Relaxed structures: Pb3ZrTi2O9

In Pb3ZrTi2O9, one Pb atom in 6 (site 2 of 3) was replaced by Li or Ga. All runs used one cell of 30 atoms, in which the atoms and the lattice relaxed.

Ga substituting for Pb (site 2 of 3) in Pb3ZrTi2O9 (P4mm), 1 in 6, spin-polarized, relaxed in PBEsol:
{"group": "I4mm", "cell": {"a": 5.526, "c": 25.984}, "sites": [["Ga", "2a", 0, 0, 0.2143], ["O", "4b", 0, 0.5, 0.1753], ["O", "4b", 0, 0.5, 0.3309], ["O", "4b", 0, 0.5, 0.494], ["O", "8c", 0.2426, 0.2426, 0.2504], ["O", "8c", 0.2485, 0.2485, 0.577], ["O", "8c", 0.2499, 0.2499, 0.9128], ["Pb", "2a", 0, 0, 0.0174], ["Pb", "2a", 0, 0, 0.3544], ["Pb", "2a", 0, 0, 0.5167], ["Pb", "2a", 0, 0, 0.6908], ["Pb", "2a", 0, 0, 0.854], ["Ti", "4b", 0, 0.5, 0.2631], ["Ti", "4b", 0, 0.5, 0.427], ["Zr", "4b", 0, 0.5, 0.1008]]}
